CsZn2Al2 (I4/mmm)

CsZn2Al2 was modelled from KZn2Al2 (I4/mmm; itself made from KIn2Ga2 by substitution) by replacing K by Cs.

VASP relaxed the cell in LDA, with PBE PAW potentials (Al, Zn, Cs_sv), a 450 eV cutoff, Gaussian smearing of 0.1 eV. A copy was also relaxed with the machine-learned potential PET-OMat-S and PBE+D3(BJ) (GPAW).

Computing times, on virtual CPUs of a shared server
Method | k-points | One run
LDA (VASP) | 8×8×8 | not given
PBE+D3(BJ) (GPAW) | 8×8×8 | 1.9 min on 2 CPUs
r2SCAN+D3(BJ) (GPAW) | 8×8×8 | 4.9 min on 6 CPUs
PET-OMat-S | n/a | under 1 s on 1 CPU
One run is the wall time to compute the 5-atom cell from scratch, at fixed geometry with those k-points, plus any analysis of its bands, orbitals and charges, which differs between methods.

A machine-learned potential finds that this structure, once disturbed, distorts and gains at least 146 meV per atom. The density of states is a broadened average over interpolated bands, and can be 20% or more from the value at the Fermi level itself.

{"space_group": "I4/mmm (No. 139)", "abc_angstrom": [4.605, 4.605, 10.923], "angles": [90, 90, 90], "sites": [["Al", "4e", 0, 0, 0.365], ["Cs", "2a", 0, 0, 0], ["Zn", "4d", 0, 0.5, 0.25]]}

Method | Formation energy (eV/atom) | Volume per atom (Å³) | Density of states at E_F (states/eV per atom) | Highest phonon at Γ (cm⁻¹)
LDA | 0.200 | 23.16 | 0.61 | 238
PET-OMat-S | 0.211 | 25.72 | n/a | 207
PBE+D3(BJ) | 0.280 | 24.22 | 0.67 | n/a

It has no band gap in LDA, and the states at the Fermi level are mainly Zn p and Al p.

At 0 K, LDA finds it unstable, with imaginary vibration at the zone centre (down to 31i cm⁻¹), though local-orbital PBEsol in the program SIESTA finds no imaginary vibration at the zone centre. In LDA it is unstable against its elements.